Relaxed structures: Fe2TlSe2

In Fe2TlSe2, every Tl atom was replaced by Al, K, Ag or In. Each began in the structure of Fe2TlSe2, and the atoms and the lattice relaxed within its symmetry.

Fe2TlSe2 (I4/mmm), spin-polarized, relaxed in PBEsol (VASP):
{"group": "I4/mmm", "cell": {"a": 3.611, "c": 14.996}, "sites": [["Fe", "4d", 0, 0.5, 0.25], ["Se", "4e", 0, 0, 0.3589], ["Tl", "2a", 0, 0, 0]]}

Fe2TlSe2 (I4/mmm), spin-polarized, relaxed in revTPSS (VASP):
{"group": "I4/mmm", "cell": {"a": 3.619, "c": 15.188}, "sites": [["Fe", "4d", 0, 0.5, 0.25], ["Se", "4e", 0, 0, 0.3597], ["Tl", "2a", 0, 0, 0]]}

Fe2AlSe2 (I4/mmm), spin-polarized, unstable to distortion according to a learned potential, relaxed in revTPSS (VASP):
{"group": "I4/mmm", "cell": {"a": 3.516, "c": 13.926}, "sites": [["Al", "2a", 0, 0, 0], ["Fe", "4d", 0, 0.5, 0.25], ["Se", "4e", 0, 0, 0.3762]]}

Fe2KSe2 (I4/mmm), spin-polarized, relaxed in PBEsol (VASP):
{"group": "I4/mmm", "cell": {"a": 3.68, "c": 14.654}, "sites": [["Fe", "4d", 0, 0.5, 0.25], ["K", "2a", 0, 0, 0], ["Se", "4e", 0, 0, 0.3599]]}

Fe2KSe2 (I4/mmm), spin-polarized, relaxed in revTPSS (VASP):
{"group": "I4/mmm", "cell": {"a": 3.682, "c": 14.972}, "sites": [["Fe", "4d", 0, 0.5, 0.25], ["K", "2a", 0, 0, 0], ["Se", "4e", 0, 0, 0.3602]]}

Fe2AgSe2 (I4/mmm), spin-polarized, unstable to distortion according to a learned potential, relaxed in revTPSS (VASP):
{"group": "I4/mmm", "cell": {"a": 3.454, "c": 14.104}, "sites": [["Ag", "2a", 0, 0, 0], ["Fe", "4d", 0, 0.5, 0.25], ["Se", "4e", 0, 0, 0.3723]]}

Fe2InSe2 (I4/mmm), spin-polarized, relaxed in revTPSS (VASP):
{"group": "I4/mmm", "cell": {"a": 3.597, "c": 14.799}, "sites": [["Fe", "4d", 0, 0.5, 0.25], ["In", "2a", 0, 0, 0], ["Se", "4e", 0, 0, 0.3638]]}

Fe2AgSe2 (I4/mmm), held on the lattice of Fe2TlSe2, spin-polarized, relaxed in PBEsol (VASP):
{"group": "I4/mmm", "cell": {"a": 3.612, "c": 14.995}, "sites": [["Ag", "2a", 0, 0, 0], ["Fe", "4d", 0, 0.5, 0.25], ["Se", "4e", 0, 0, 0.3621]]}

Fe2AgSe2 (I4/mmm), held on the lattice of Fe2TlSe2, spin-polarized, relaxed in revTPSS (VASP):
{"group": "I4/mmm", "cell": {"a": 3.619, "c": 15.188}, "sites": [["Ag", "2a", 0, 0, 0], ["Fe", "4d", 0, 0.5, 0.25], ["Se", "4e", 0, 0, 0.3641]]}
